Crystal record: CrTiCl5 (Immm)

CrTiCl5 was derived from CrTiF5 (Immm) by replacing F by Cl.

The geometry is from r2SCAN (our DFT code, 500 eV cutoff) under symmetry constraints. Values from PBEsol (our DFT code) follow a separate relaxation.

Computing times, on virtual CPUs of a shared AMD EPYC server
Method | k-points | One run
r2SCAN (our DFT code) | 8×8×8 | 2.5 min on 1 CPU
r2SCAN (VASP) | 8×8×8 | not given
PBEsol (our DFT code) | 8×8×8 | 1.7 min on 1 CPU
r2SCAN+rVV10 (our DFT code) | 8×8×8 | 78 s on 4 CPUs
HSE06 (our DFT code) | 7×7×7 | 62 s on 12 CPUs
One run is the wall time to compute the 7-atom cell from scratch, at fixed geometry with those k-points, plus any analysis of its bands, orbitals and charges, which differs between methods.

A machine-learned potential finds that this structure, once disturbed, distorts and gains at least 68 meV per atom. r2SCAN often misses the gap of magnetic compounds like this one. The density of states is a broadened average over interpolated bands, and can be 20% or more from the value at the Fermi level itself. Bulk CrTiCl5 was computed with parallel spins. At its relaxed geometry under PBEsol, one antiparallel start ends about 40 meV per magnetic atom higher, and no other order was tried.

Property | r2SCAN | PBEsol
Formation energy (eV/atom) | −1.513 | −1.196
Spin moment per atom (μB) | 0.71 | 0.71
Volume per atom (Å³) | 24.88 | 23.93
Density of states at E_F (states/eV per atom) | 0.44 | 0.50
Highest phonon at Γ (cm⁻¹) | n/a | 392

It has no band gap in r2SCAN, and the states at the Fermi level are mainly Ti d and Cr d. PBEsol+DMFT in the program w2dynamics has no result, as it moved more charge than its fixed density allows.

At 0 K, PBEsol finds it unstable, with imaginary vibration at the zone centre (down to 85i cm⁻¹).

The crystal is orthorhombic (Immm). Its primitive cell in extended XYZ format, in Å:
7
Lattice="-2.315 3.9407 4.7736 2.315 -3.9407 4.7736 2.315 3.9407 -4.7736" pbc="T T T"
Cl 0 3.941 0
Cl 0 2.399 4.774
Cl 2.315 1.541 0
Cl 0 0 2.341
Cl 0 0 7.206
Ti 0 0 4.774
Cr 0 0 0